Relaxed structures: HfZrTiN3

One point defect at a time was put into HfZrTiN3: Ti vacancy; Ti-on-Hf antisite. The perfect cell has 24 atoms. Its lattice was held, and the atoms relaxed.

A neutral Ti vacancy in HfZrTiN3 (P3m1), 24-atom cell, relaxed in PBE (VASP):
{"group": "P3m1", "cell": {"a": 6.337, "c": 7.711}, "sites": [["Hf", "1a", 0, 0, 0.9994], ["Hf", "3d", 0.0056, 0.5028, 0.0169], ["N", "1a", 0, 0, 0.4832], ["N", "1b", "1/3", "2/3", 0.8416], ["N", "1c", "2/3", "1/3", 0.1738], ["N", "3d", 0.1599, 0.3199, 0.1647], ["N", "3d", 0.334, 0.167, 0.8396], ["N", "3d", 0.507, 0.0139, 0.4901], ["Ti", "3d", 0.3408, 0.1704, 0.3386], ["Zr", "1c", "2/3", "1/3", 0.6704], ["Zr", "3d", 0.1698, 0.3397, 0.6488]]}

A neutral Ti-on-Hf antisite in HfZrTiN3 (P3m1), 24-atom cell, relaxed in PBE (VASP):
{"group": "P3m1", "cell": {"a": 6.337, "c": 7.711}, "sites": [["Hf", "3d", 0, 0.5, 0.0089], ["N", "1a", 0, 0, 0.4858], ["N", "1b", "1/3", "2/3", 0.8405], ["N", "1c", "2/3", "1/3", 0.1732], ["N", "3d", 0.0008, 0.5004, 0.4849], ["N", "3d", 0.165, 0.33, 0.1715], ["N", "3d", 0.3329, 0.1664, 0.8424], ["Ti", "1a", 0, 0, 0.0066], ["Ti", "1b", "1/3", "2/3", 0.3385], ["Ti", "3d", 0.3234, 0.1617, 0.3315], ["Zr", "1c", "2/3", "1/3", 0.6554], ["Zr", "3d", 0.165, 0.3301, 0.6609]]}
